Orthorhombic NiV2O6 from first principles

The starting structure is a calculated one from the Alexandria database (agm002175350).

How was it computed?
Our DFT code relaxed the cell in HSE06, with our DFT code's soft PAW datasets, plane waves to 420 eV, Gaussian smearing of 0.02 eV. That geometry also served for local-orbital PBEsol+U (SIESTA; U = 4.5 eV on Ni 3d, U = 3 eV on V 3d). A copy was also relaxed with r2SCAN (our DFT code).

Computing times, on virtual CPUs of a shared AMD EPYC server
Method | k-points | One run
HSE06 (our DFT code) | 5×6×6 | 3 min on 6 CPUs
HSE06 (VASP) | 3×3×3 | not given
r2SCAN (our DFT code) | 5×6×6 | 50 s on 2 CPUs
PBEsol+U (SIESTA) | 5×6×6 | not given
mBEEF (VASP) | 5×6×6 | not given
r2SCAN+rVV10 (our DFT code) | 5×6×6 | 65 s on 1 CPU
HSEsol (our DFT code) | 3×3×3 | 67 s on 1 CPU
PBEsol+DMFT (w2dynamics) | 6×8×8 | not given
One run is the wall time to compute the 9-atom cell from scratch, at fixed geometry with those k-points, plus any analysis of its bands, orbitals and charges, which differs between methods. Semilocal runs correct the energies, forces and stresses of HSE06 (VASP) for a coarse k-mesh, and a single run's time leaves them out. DMFT's k-points and times are for primitive cells, which can have fewer atoms, and one run covers its bands and all the iterations of its loop.

Bulk NiV2O6 was computed with parallel spins. At its relaxed geometry under PBEsol, the lower of two antiparallel starts ends within 15 meV per magnetic atom, so the true order is left open.

What does the calculation predict?
Band gap (eV): HSE06 gives 3.19, r2SCAN gives 1.26, PBEsol+U gives 1.98
Formation energy (eV/atom): HSE06 gives −2.148, r2SCAN gives −2.134
Spin moment per atom (μB): HSE06 gives 0.22, r2SCAN gives 0.22, PBEsol+U gives 0.22
Volume per atom (Å³): HSE06 gives 14.46, r2SCAN gives 14.24

In HSE06 the conduction edge is mainly V d. PBEsol in our DFT code disagrees on the band gap, giving 0.15 eV. Dynamical mean-field theory (PBEsol+DMFT in w2dynamics; U = 8.9 eV and J = 0.93 eV on Ni d; U = 5.8 eV and J = 0.64 eV on V d; a static U of 8 eV on O p) describes the paramagnet at 600 K. Such results depend on U and J, and a gap is typically 0.6 eV off. The paramagnet is an insulator, whose states are 65% V and Ni d just below the gap and 43% just above. It has a gap of about 2.2 eV and unscreened d moments of up to 1.9 μB.

What has been measured?
A sample of this composition has been made, with a cell that fits P-1 (Le Bail et al., 1990).

What is known of its stability?
At 0 K, PBEsol in our DFT code finds it unstable, with imaginary vibration at the zone centre (down to 85i cm⁻¹).

Where are the atoms?
data_NiV2O6
_symmetry_space_group_name_H-M 'Amm2'
_symmetry_Int_Tables_number 38
_cell_length_a 5.132
_cell_length_b 5.44
_cell_length_c 9.325
_cell_angle_alpha 90
_cell_angle_beta 90
_cell_angle_gamma 90
loop_
_atom_site_label
_atom_site_fract_x
_atom_site_fract_y
_atom_site_fract_z
O1 0 0 0.7915
O2 0.5 0 0.3247
O3 0.2421 0.2798 0.0513
V1 0 0 0.618
V2 0.5 0 0.4908
Ni1 0 0 0.0012